Relaxed structures: TlScO2

In TlScO2, a fraction x of the Tl atoms was replaced by In. Every composition used one cell of 16 atoms with 4 of these sites, and the atoms and the lattice relaxed.

Tl3InSc4O8 (Pm), relaxed in PBEsol (VASP):
{"group": "Pm", "cell": {"a": 5.503, "b": 6.057, "c": 8.325, "beta": 90.46}, "sites": [["In", "1b", 0.9671, 0.5, 0.8908], ["O", "1a", 0.1828, 0, 0.846], ["O", "1a", 0.6744, 0, 0.6545], ["O", "1b", 0.1541, 0.5, 0.1458], ["O", "1b", 0.6607, 0.5, 0.3438], ["O", "2c", 0.1499, 0.2461, 0.4917], ["O", "2c", 0.6631, 0.2571, 0.9993], ["Sc", "1a", 0.0322, 0, 0.6285], ["Sc", "1a", 0.5374, 0, 0.872], ["Sc", "1b", 0.0182, 0.5, 0.3697], ["Sc", "1b", 0.5162, 0.5, 0.128], ["Tl", "1a", 0.0046, 0, 0.1268], ["Tl", "1a", 0.4979, 0, 0.3778], ["Tl", "1b", 0.4696, 0.5, 0.6343]]}

Tl3InSc4O8 (Pm), relaxed in r2SCAN (VASP):
{"group": "Pm", "cell": {"a": 5.538, "b": 6.1, "c": 8.421, "beta": 90.6}, "sites": [["In", "1b", 0.9644, 0.5, 0.895], ["O", "1a", 0.1861, 0, 0.844], ["O", "1a", 0.6763, 0, 0.6563], ["O", "1b", 0.1529, 0.5, 0.1468], ["O", "1b", 0.6607, 0.5, 0.3413], ["O", "2c", 0.1476, 0.2458, 0.491], ["O", "2c", 0.6626, 0.2579, 0.9993], ["Sc", "1a", 0.0331, 0, 0.6281], ["Sc", "1a", 0.5392, 0, 0.8721], ["Sc", "1b", 0.0172, 0.5, 0.3698], ["Sc", "1b", 0.5147, 0.5, 0.1274], ["Tl", "1a", 0.0085, 0, 0.1243], ["Tl", "1a", 0.5002, 0, 0.3807], ["Tl", "1b", 0.4674, 0.5, 0.6334]]}

TlInSc2O4 (Cm), relaxed in HSE06 (VASP):
{"group": "Cm", "cell": {"a": 9.948, "b": 6.113, "c": 5.493, "beta": 122.29}, "sites": [["In", "2a", 0.3544, 0.5, 0.0768], ["O", "2a", 0.1013, 0.5, 0.0114], ["O", "2a", 0.4114, 0, 0.34], ["O", "4b", 0.2597, 0.2617, 0.6707], ["Sc", "2a", 0.1234, 0.5, 0.3964], ["Sc", "2a", 0.3795, 0, 0.6611], ["Tl", "2a", 0.1107, 0, 0.8437]]}

TlInSc2O4 (Cm), relaxed in PBEsol (VASP):
{"group": "Cm", "cell": {"a": 9.849, "b": 6.044, "c": 5.44, "beta": 122.7}, "sites": [["In", "2a", 0.3611, 0.5, 0.0869], ["O", "2a", 0.1044, 0.5, 0.0107], ["O", "2a", 0.4051, 0, 0.3266], ["O", "4b", 0.2594, 0.261, 0.6737], ["Sc", "2a", 0.1223, 0.5, 0.395], ["Sc", "2a", 0.379, 0, 0.6588], ["Tl", "2a", 0.1093, 0, 0.8451]]}

TlInSc2O4 (Cm), relaxed in r2SCAN (VASP):
{"group": "Cm", "cell": {"a": 9.92, "b": 6.09, "c": 5.467, "beta": 122.35}, "sites": [["In", "2a", 0.3573, 0.5, 0.081], ["O", "2a", 0.1034, 0.5, 0.0095], ["O", "2a", 0.4075, 0, 0.3312], ["O", "4b", 0.26, 0.2622, 0.674], ["Sc", "2a", 0.1228, 0.5, 0.3952], ["Sc", "2a", 0.3791, 0, 0.6599], ["Tl", "2a", 0.1098, 0, 0.8458]]}

TlIn3Sc4O8 (Pm), relaxed in PBEsol (VASP):
{"group": "Pm", "cell": {"a": 5.419, "b": 5.996, "c": 8.256, "beta": 90.37}, "sites": [["In", "1a", 0.4889, 0, 0.3854], ["In", "1b", 0.4706, 0.5, 0.625], ["In", "1b", 0.9622, 0.5, 0.879], ["O", "1a", 0.1723, 0, 0.8461], ["O", "1a", 0.6648, 0, 0.6438], ["O", "1b", 0.1497, 0.5, 0.1475], ["O", "1b", 0.6573, 0.5, 0.3536], ["O", "2c", 0.176, 0.2464, 0.4934], ["O", "2c", 0.6644, 0.2573, 0.9973], ["Sc", "1a", 0.0304, 0, 0.6283], ["Sc", "1a", 0.5329, 0, 0.87], ["Sc", "1b", 0.021, 0.5, 0.3713], ["Sc", "1b", 0.5168, 0.5, 0.1297], ["Tl", "1a", 0.9937, 0, 0.1388]]}

TlIn3Sc4O8 (Pm), relaxed in r2SCAN (VASP):
{"group": "Pm", "cell": {"a": 5.43, "b": 6.041, "c": 8.366, "beta": 90.47}, "sites": [["In", "1a", 0.49, 0, 0.3896], ["In", "1b", 0.4684, 0.5, 0.6221], ["In", "1b", 0.9579, 0.5, 0.8813], ["O", "1a", 0.1739, 0, 0.8437], ["O", "1a", 0.6652, 0, 0.6447], ["O", "1b", 0.1483, 0.5, 0.1497], ["O", "1b", 0.6566, 0.5, 0.3519], ["O", "2c", 0.1775, 0.2463, 0.4933], ["O", "2c", 0.6639, 0.2581, 0.997], ["Sc", "1a", 0.0316, 0, 0.6281], ["Sc", "1a", 0.5345, 0, 0.87], ["Sc", "1b", 0.0206, 0.5, 0.3716], ["Sc", "1b", 0.5158, 0.5, 0.1293], ["Tl", "1a", 0.9956, 0, 0.1374]]}

InScO2 (Ima2), relaxed in HSE06 (VASP):
{"group": "Ima2", "cell": {"a": 6.015, "b": 8.343, "c": 5.426}, "sites": [["In", "4b", 0.25, 0.1209, 0.9721], ["O", "4a", 0, 0, 0.6752], ["O", "4b", 0.25, 0.6498, 0.6624], ["Sc", "4b", 0.25, 0.6296, 0.0255]]}

InScO2 (Ima2), relaxed in PBEsol (VASP):
{"group": "Ima2", "cell": {"a": 5.948, "b": 8.173, "c": 5.407}, "sites": [["In", "4b", 0.25, 0.1264, 0.9746], ["O", "4a", 0, 0, 0.6781], ["O", "4b", 0.25, 0.6445, 0.6583], ["Sc", "4b", 0.25, 0.6297, 0.0242]]}

InScO2 (Ima2), relaxed in r2SCAN (VASP):
{"group": "Ima2", "cell": {"a": 5.993, "b": 8.285, "c": 5.403}, "sites": [["In", "4b", 0.25, 0.124, 0.9731], ["O", "4a", 0, 0, 0.6798], ["O", "4b", 0.25, 0.6461, 0.6577], ["Sc", "4b", 0.25, 0.6295, 0.0248]]}
